Relaxed structures: Ta7Mo

In Ta7Mo, a fraction x of the Mo atoms was replaced by W. Every composition used one cell of 16 atoms with 2 of these sites, and the atoms and the lattice relaxed.

Ta7Mo (Cmmm), relaxed in PBEsol (GPAW):
{"group": "Cmmm", "cell": {"a": 6.538, "b": 13.073, "c": 3.254}, "sites": [["Mo", "2b", 0, 0.5, 0], ["Ta", "2a", 0, 0, 0], ["Ta", "4i", 0, 0.2459, 0], ["Ta", "8q", 0.2425, 0.3778, 0.5]]}

Ta14MoW (Cmmm), relaxed in PBEsol (GPAW):
{"group": "Cmmm", "cell": {"a": 6.538, "b": 13.083, "c": 6.513}, "sites": [["Mo", "2c", 0, 0.5, 0.5], ["Ta", "2a", 0, 0, 0], ["Ta", "2d", 0, 0, 0.5], ["Ta", "4i", 0, 0.2471, 0], ["Ta", "4j", 0, 0.2461, 0.5], ["Ta", "16r", 0.2434, 0.3776, 0.2503], ["W", "2b", 0, 0.5, 0]]}

Ta7W (Cmmm), relaxed in PBEsol (GPAW):
{"group": "Cmmm", "cell": {"a": 6.539, "b": 13.095, "c": 3.258}, "sites": [["Ta", "2a", 0, 0, 0], ["Ta", "4i", 0, 0.2473, 0], ["Ta", "8q", 0.2442, 0.3774, 0.5], ["W", "2b", 0, 0.5, 0]]}
